La3ScO6 (R3)

This crystal was built from Y3ScO6 (R3; itself made from Y2O3 by substitution) by replacing Y by La.

VASP relaxed the cell in PBEsol, with PBE PAW potentials (O, Sc_sv, La), a 520 eV cutoff, Gaussian smearing of 0.02 eV. That geometry also served for the hybrid HSE06 (VASP) and r2SCAN (VASP). A copy was also relaxed with the machine-learned potential SevenNet-l3i5.

Computing times, on virtual CPUs of a shared server
Method | k-points | One run
PBEsol (VASP) | 6×6×6 | 6.8 min on 1 CPU
r2SCAN (VASP) | 6×6×6 | 6.8 min on 2 CPUs
HSE06 (VASP) | 3×3×3 | 6.9 min on 4 CPUs
SevenNet-l3i5 | n/a | under 1 s on 1 CPU
One run is the wall time to compute the 10-atom cell from scratch, at fixed geometry with those k-points, plus any analysis of its bands, orbitals and charges, which differs between methods.

The HSE06 k-mesh misses a band edge, which was reached by a step of 0.08 eV along the PBEsol bands. In PBEsol, the valence edge lies off the points of symmetry and was only roughly located, which at times puts the hole mass 10% or more off.

Property | Method and value
Band gap (eV) | PBEsol gives 3.97, HSE06 gives 5.59, r2SCAN gives 4.58
Formation energy (eV/atom) | PBEsol gives −3.485, SevenNet-l3i5 gives −3.410
Volume per atom (Å³) | PBEsol gives 15.35, SevenNet-l3i5 gives 15.99
Bulk modulus (GPa) | SevenNet-l3i5 gives 110
Harmonic-mean electron mass (m_e) | PBEsol gives 0.785, r2SCAN gives 0.965
Harmonic-mean hole mass (m_e) | PBEsol gives 2.07, r2SCAN gives 1.62

In PBEsol the gap is indirect; the valence edge is mainly O p.

At 0 K, SevenNet-l3i5 finds no imaginary vibration in a supercell of 80 atoms.

The crystal is trigonal, R3 (No. 146, hexagonal axes), with a = 5.977 Å, c = 14.887 Å. Its sites are O 9b (0.6518, 0.0542, 0.0900), 9b (0.3259, 0.0477, 0.2508); Sc 3a (0, 0, 0.8530); La 3a (0, 0, 0.6298), 3a (0, 0, 0.3625), 3a (0, 0, 0.1324). La has 6 O at 2.32 to 2.54 Å; Sc has 6 O at 2.12 to 2.17 Å.